Pd5In3 (Cmmm)

The starting structure is a calculated one from the Alexandria database (agm003290847).

Method
We optimised the atoms and lattice with plane-wave r2SCAN in our DFT code, keeping the symmetry. For comparison we relaxed it with the hybrid HSE06 (our DFT code), PBEsol (our DFT code) and the machine-learned potential PET-OMat-S.

Computing times, on virtual CPUs of a shared AMD EPYC server
Method | k-points | One run
r2SCAN (our DFT code) | 7×7×9 | 89 s on 1 CPU
PBEsol (our DFT code) | 7×7×9 | 60 s on 1 CPU
r2SCAN+SOC (VASP) | 7×7×9 | not given
SCAN+rVV10 (VASP) | 7×7×9 | not given
r2SCAN+rVV10 (our DFT code) | 7×7×9 | 45 s on 1 CPU
HSE06 (our DFT code) | 6×6×7 | 77 s on 6 CPUs
HSEsol (our DFT code) | 6×6×7 | 71 s on 6 CPUs
PET-OMat-S | n/a | under 1 s on 1 CPU
PBEsol+DMFT (w2dynamics) | 8×6×6 | not given
One run is the wall time to compute the 8-atom cell from scratch, at fixed geometry with those k-points, plus any analysis of its bands, orbitals and charges, which differs between methods. DMFT's k-points and times are for primitive cells, which can have fewer atoms, and one run covers its bands and all the iterations of its loop.

HSE06 tends to make a metal's bands too wide and its moments too large, so a GGA is often nearer to measurement. The density of states is a broadened average over interpolated bands, and can be 20% or more from the value at the Fermi level itself.

Structure
The crystal is orthorhombic (Cmmm). Its primitive cell in POSCAR format:
Pd5In3
1.0
3.7862 -4.2068 0
3.7862 4.2068 0
0 0 4.2003
Pd In
5 3
Direct
0 0 0
0 0.5 0
0.5 0 0
0.2779 0.2779 0.5
0.7221 0.7221 0.5
0.5 0.5 0
0.7838 0.2162 0.5
0.2162 0.7838 0.5

Properties
Formation energy (eV/atom): r2SCAN gives −0.580, HSE06 gives −0.732, PBEsol gives −0.545, PET-OMat-S gives −0.526
Volume per atom (Å³): r2SCAN gives 16.73, HSE06 gives 16.78, PBEsol gives 16.37, PET-OMat-S gives 17.24
Bulk modulus (GPa): r2SCAN gives 143, PBEsol gives 152, PET-OMat-S gives 123
Density of states within 0.4 eV of E_F (states/eV per atom): r2SCAN gives 0.34, HSE06 gives 0.29, PBEsol gives 0.35
Shear modulus (GPa): r2SCAN gives 36, PBEsol gives 44, PET-OMat-S gives 38
Debye temperature from elasticity (K): r2SCAN gives 240, PBEsol gives 262, PET-OMat-S gives 246

It has no band gap in r2SCAN, and the states at the Fermi level are mainly Pd d and In p. It has none in HSE06 or HSEsol either. Dynamical mean-field theory (PBEsol+DMFT in w2dynamics; U = 5.1 eV and J = 0.7 eV on Pd d) describes the paramagnet at 600 K. Such results depend on U and J. The paramagnet is a Fermi liquid. It has a mass enhancement of 1.0 and no large unscreened d moment.

Stability
At 0 K, PET-OMat-S finds no imaginary vibration in a supercell of 64 atoms.